W2Co3Cu2Ni (C2)

This crystal was modelled from W2Co3Ni3 (R32) by replacing 66.7% of the Ni by Cu in an ordered pattern.

r2SCAN: meta-GGA DFT (VASP), gave the structure
PBEsol: plane-wave DFT (VASP), relaxed for itself
SevenNet-0: machine-learned potential, relaxed for itself

Computing times, on virtual CPUs of a shared AMD EPYC server
Method | k-points | One run
r2SCAN (VASP) | 8×8×8 | not given
r2SCAN (GPAW) | 8×8×8 | 8.8 min on 8 CPUs
PBEsol (VASP) | 8×8×8 | not given
LAK (VASP) | 8×8×8 | not given
SevenNet-0 | n/a | under 1 s on 1 CPU
One run is the wall time to compute the 8-atom cell from scratch, at fixed geometry with those k-points, plus any analysis of its bands, orbitals and charges, which differs between methods.

The properties listed below are for a state with no moment on Co or Ni. The density of states is a broadened average over interpolated bands, and can be 20% or more from the value at the Fermi level itself.

{"space_group": "C2 (No. 5)", "abc_angstrom": [6.127, 6.812, 4.597], "angles": [90, 96.15, 90], "sites": [["Co", "4c", 0.1523, 0.1573, 0.7046], ["Co", "2a", 0, 0.6989, 0], ["Cu", "4c", 0.1292, 0.3793, 0.2518], ["Ni", "2b", 0, 0.727, 0.5], ["W", "4c", 0.2025, 0.0005, 0.2204]]}

Property | r2SCAN | PBEsol | SevenNet-0
Formation energy (eV/atom) | 0.216 | 0.073 | 0.096
Volume per atom (Å³) | 11.92 | 11.80 | 12.33
Density of states within 0.4 eV of E_F (states/eV per atom) | 0.56 | 0.61 | n/a

It has no band gap in r2SCAN. The force field EAM has no result, as it relaxes the crystal to another structure.

At 0 K, SevenNet-0 finds it unstable against strain. In r2SCAN it is unstable against its elements.